Computed properties of Sn2GeSiO8 (Pm)

The starting structure is that of SiO2 (P4_2/mnm), with 1/2 of the Si replaced by Sn and 1/4 of the Si replaced by Ge in one ordered arrangement.

We optimised the atoms and lattice with plane-wave PBEsol in VASP, keeping the symmetry. We then ran the hybrid HSE06@PBE (GPAW) and revTPSS (VASP) on the result. For comparison we relaxed it with the machine-learned potential SevenNet-0+D3(BJ).

Computing times, on virtual CPUs of a shared server
Method | k-points | One run
PBEsol (VASP) | 5×8×3 | not given
revTPSS (VASP) | 5×8×3 | not given
HSE06@PBE (GPAW) | 3×4×2 | 9.9 min on 2 CPUs
SevenNet-0+D3(BJ) | n/a | 1 s on 1 CPU
One run is the wall time to compute the 12-atom cell from scratch, at fixed geometry with those k-points, plus any analysis of its bands, orbitals and charges, which differs between methods.

The crystal is monoclinic (Pm). Its primitive cell in extended XYZ format, in Å:
12
Lattice="0 4.5031 0.0002 3.0151 0 0 0 0.0743 -9.1683" pbc="T T T"
O 0 3.13 -3.172
O 1.508 0.979 -3.59
O 0 1.476 -1.606
O 1.508 3.481 -1.112
O 0 3.227 -7.735
O 1.508 0.966 -8.368
O 0 1.333 -5.817
O 1.508 3.742 -5.274
Si 1.508 2.27 -2.387
Ge 0 0.047 -4.425
Sn 0 4.48 -0.17
Sn 1.508 2.296 -6.769

Si has 6 O at 1.76 to 1.91 Å; Sn has 6 O at 2.01 to 2.08 Å; Ge has 6 O at 1.89 to 1.96 Å.

Band gap (eV): PBEsol gives 1.48, HSE06@PBE gives 3.34, revTPSS gives 1.69
Formation energy (eV/atom): PBEsol gives −1.945, SevenNet-0+D3(BJ) gives −1.944
Volume per atom (Å³): PBEsol gives 10.37, SevenNet-0+D3(BJ) gives 10.53
Bulk modulus (GPa): PBEsol gives 220, SevenNet-0+D3(BJ) gives 222
Harmonic-mean electron mass (m_e): PBEsol gives 0.237, revTPSS gives 0.231
Harmonic-mean hole mass (m_e): PBEsol gives 1.51, revTPSS gives 1.51

In PBEsol the gap is direct; the valence edge is mainly O p; the conduction edge is mainly Sn s and O s.

At 0 K, PBEsol finds no imaginary vibration at the zone centre.